Crystal record: MnZnSi (I4/mmm)

This crystal was built from MnGaSi (I4/mmm) by replacing Ga by Zn.

Structure relaxed by r2SCAN in our DFT code. Relaxed separately: the hybrid HSE06 (our DFT code) and PBEsol (our DFT code).

Computing times, on virtual CPUs of a shared AMD EPYC server
Method | k-points | One run
r2SCAN (our DFT code) | 12×12×12 | 2.3 min on 1 CPU
PBEsol (our DFT code) | 12×12×12 | 79 s on 1 CPU
MGGAC (VASP) | 12×12×12 | not given
r2SCAN (our DFT code, second run) | 12×12×12 | 73 s on 1 CPU
HSE06 (our DFT code) | 10×10×10 | 50 s on 16 CPUs
HSE12s (our DFT code) | 10×10×10 | 2.1 min on 16 CPUs
PBEsol+DMFT (w2dynamics) | 12×12×12 | not given
One run is the wall time to compute the 6-atom cell from scratch, at fixed geometry with those k-points, plus any analysis of its bands, orbitals and charges, which differs between methods. DMFT's k-points and times are for primitive cells, which can have fewer atoms, and one run covers its bands and all the iterations of its loop.

A machine-learned potential finds that this structure, once disturbed, distorts and gains at least 98 meV per atom. r2SCAN tends to overstate a metal's moments. The formation energy's elemental references include antiferromagnetic fcc Mn. HSE06 tends to make a metal's bands too wide and its moments too large, so a GGA is often nearer to measurement. The density of states is a broadened average over interpolated bands, and can be 20% or more from the value at the Fermi level itself. The spins were started parallel, and another order may lie lower.

The crystal is tetragonal (I4/mmm). Its primitive cell in extended XYZ format, in Å:
6
Lattice="0 -2.9293 0 -2.9293 0 0 1.4646 -1.4646 -9.2993" pbc="T T T"
Si -1.465 -1.465 -3.926
Si 0 -2.929 -5.373
Mn -1.465 -1.465 -6.42
Mn 0 -2.929 -2.88
Zn -1.465 -1.465 -1.293
Zn 0 -2.929 -8.006

At 0 K, r2SCAN finds no imaginary vibration at the zone centre, though PBEsol finds it unstable against strain. In r2SCAN it is unstable against its elements.

Property | r2SCAN | HSE06 | PBEsol
Formation energy (eV/atom) | 0.071 | n/a | −0.127
Spin moment per atom (μB) | 0.25 | 1.20 | 0.11
Volume per atom (Å³) | 13.30 | n/a | 13.13
Density of states at E_F (states/eV per atom) | 0.48 | 0.40 | 0.64
Highest phonon at Γ (cm⁻¹) | 448 | n/a | 449

It has no band gap in r2SCAN, and the states at the Fermi level are mainly Mn d. It has none in HSE06 or HSE12s either. With 15×15×15 k-points in place of 12×12×12, r2SCAN gives a spin moment per atom of 0.22 μB. Dynamical mean-field theory (PBEsol+DMFT in w2dynamics; U = 6 eV and J = 0.76 eV on Mn d) describes the paramagnet at 600 K. Such results depend on U and J. The paramagnet is a Fermi liquid. It has a mass enhancement of 1.5 and no large unscreened d moment.